Relaxed structures: Na2O

In Na2O, every O atom was replaced by S, Se or Te. Each began in the structure of Na2O, and the atoms and the lattice relaxed within its symmetry.

Na2O (Fm-3m), relaxed in r2SCAN (GPAW):
{"group": "Fm-3m", "cell": {"a": 5.515}, "sites": [["Na", "8c", 0.25, 0.25, 0.25], ["O", "4a", 0, 0, 0]]}

Na2S (Fm-3m), relaxed in r2SCAN (GPAW):
{"group": "Fm-3m", "cell": {"a": 6.523}, "sites": [["Na", "8c", 0.25, 0.25, 0.25], ["S", "4a", 0, 0, 0]]}

Na2Se (Fm-3m), relaxed in r2SCAN (GPAW):
{"group": "Fm-3m", "cell": {"a": 6.794}, "sites": [["Na", "8c", 0.25, 0.25, 0.25], ["Se", "4a", 0, 0, 0]]}
